Crystal record: NbW3Si4 (Pmm2)

This crystal was modelled from ZrTi3Si4 (Pmm2; itself made from TiSi by substitution) by replacing Ti by W, then replacing Zr by Nb.

The geometry is from PBEsol (VASP, 500 eV cutoff) under symmetry constraints. Values from the machine-learned potential PET-OMAD-S follow a separate relaxation.

Computing times, on virtual CPUs of a shared server
Method | k-points | One run
PBEsol (VASP) | 13×5×8 | 3.7 min on 2 CPUs
PET-OMAD-S | n/a | under 1 s on 1 CPU
One run is the wall time to compute the 8-atom cell from scratch, at fixed geometry with those k-points, plus any analysis of its bands, orbitals and charges, which differs between methods.

The density of states is a broadened average over interpolated bands, and can be 20% or more from the value at the Fermi level itself.

The crystal is orthorhombic (Pmm2). Its primitive cell in fractional coordinates:
a, b, c = 3.086, 7.22, 5.369 Å; α, β, γ = 90°, 90°, 90°
Si 0 0.7486 0.6319
Si 0 0.2514 0.6319
Si 0.5 0.2564 0.1371
Si 0.5 0.7436 0.1371
W 0 0.5 0.9665
W 0.5 0.5 0.4677
W 0.5 0 0.4667
Nb 0 0 0.9671

At 0 K, PET-OMAD-S finds no imaginary vibration in a supercell of 64 atoms.

Method | Formation energy (eV/atom) | Volume per atom (Å³) | Bulk modulus (GPa) | Density of states at E_F (states/eV per atom)
PBEsol | −0.201 | 14.95 | n/a | 0.41
PET-OMAD-S | −0.216 | 14.91 | 195 | n/a

It has no band gap in PBEsol, and the states at the Fermi level are mainly W d and Nb d.